W4IrNi (R-3m)

W4IrNi was built from W4RuNi (R-3m; itself made from CoSi2 by substitution) by replacing Ru by Ir.

How was it computed?
PBEsol: plane-wave DFT (VASP), gave the structure

Computing times, on virtual CPUs of a shared server
Method | k-points | One run
PBEsol (VASP) | 11×11×11 | 2.4 min on 6 CPUs
One run is the wall time to compute the 6-atom cell from scratch, at fixed geometry with those k-points, plus any analysis of its bands, orbitals and charges, which differs between methods.

A machine-learned potential finds that this structure, once disturbed, distorts and gains at least 537 meV per atom. The density of states is a broadened average over interpolated bands, and can be 20% or more from the value at the Fermi level itself. The properties listed below are for a state with no moment on Ni.

Where are the atoms?
The crystal is trigonal (R-3m). Its primitive cell in extended XYZ format, in Å:
6
Lattice="1.9183 3.3225 0 -1.9183 3.3225 0 0 -2.215 7.8483" pbc="T T T"
Ni 0 2.215 3.924
Ir 0 0 0
W 0 0 2.817
W 0 2.215 1.325
W 0 2.215 6.523
W 0 4.43 5.031

What is known of its stability?
In PBEsol it is unstable against its elements.

What does the calculation predict?
Property | PBEsol
Formation energy (eV/atom) | 0.746
Volume per atom (Å³) | 16.67
Density of states at E_F (states/eV per atom) | 0.93

It has no band gap in PBEsol. The machine-learned potential SevenNet-l3i5 has no result, as it relaxes the crystal to another structure.